Computed properties of WTi8 (I4/mmm)

WTi8 was built from WMo8 (I4/mmm) by replacing Mo by Ti.

How was it computed?
Our DFT code relaxed the cell in r2SCAN, with our DFT code's soft PAW datasets, plane waves to 500 eV, Gaussian smearing of 0.1 eV. That geometry also served for the hybrid HSE06 (our DFT code). A copy was also relaxed with PBEsol (our DFT code).

Computing times, on virtual CPUs of a shared AMD EPYC server
Method | k-points | One run
r2SCAN (our DFT code) | 11×11×11 | 2.3 min on 1 CPU
r2SCAN (VASP) | 11×11×11 | not given
PBEsol (our DFT code) | 11×11×11 | 76 s on 1 CPU
HSE06 (our DFT code) | 10×10×10 | 2.4 min on 16 CPUs
One run is the wall time to compute the 9-atom cell from scratch, at fixed geometry with those k-points, plus any analysis of its bands, orbitals and charges, which differs between methods.

A machine-learned potential finds that this structure, once disturbed, distorts and gains at least 26 meV per atom. HSE06 tends to make a metal's bands too wide and its moments too large, so a GGA is often nearer to measurement. The density of states is a broadened average over interpolated bands, and can be 20% or more from the value at the Fermi level itself.

Where are the atoms?
The crystal is tetragonal (I4/mmm). Its primitive cell in JSON:
{"lattice_angstrom": [[0.0, 0.0, -3.2339], [4.8681, -4.8681, -1.6169], [-4.8681, -4.8681, 1.6169]], "species": ["Ti", "Ti", "Ti", "Ti", "Ti", "Ti", "Ti", "Ti", "W"], "fractional": [[0.6571, 0.0, 0.3142], [0.3429, 0.0, 0.6858], [0.3429, 0.3142, 0.0], [0.6571, 0.6858, 0.0], [0.6641, 0.3359, 0.6641], [0.3359, 0.6641, 0.3359], [0.0, 0.6641, 0.6641], [0.0, 0.3359, 0.3359], [0.0, 0.0, 0.0]]}

What does the calculation predict?
Property | r2SCAN | HSE06 | PBEsol
Formation energy (eV/atom) | 0.094 | n/a | 0.067
Volume per atom (Å³) | 17.03 | n/a | 16.42
Density of states at E_F (states/eV per atom) | 1.89 | 1.40 | 1.95
Highest phonon at Γ (cm⁻¹) | n/a | n/a | 247

It has no band gap in r2SCAN, and the states at the Fermi level are mainly Ti d. It has none in HSE06 either.

What is known of its stability?
At 0 K, PBEsol finds it unstable, with imaginary vibration at the zone centre (down to 94i cm⁻¹). In r2SCAN it is unstable against its elements.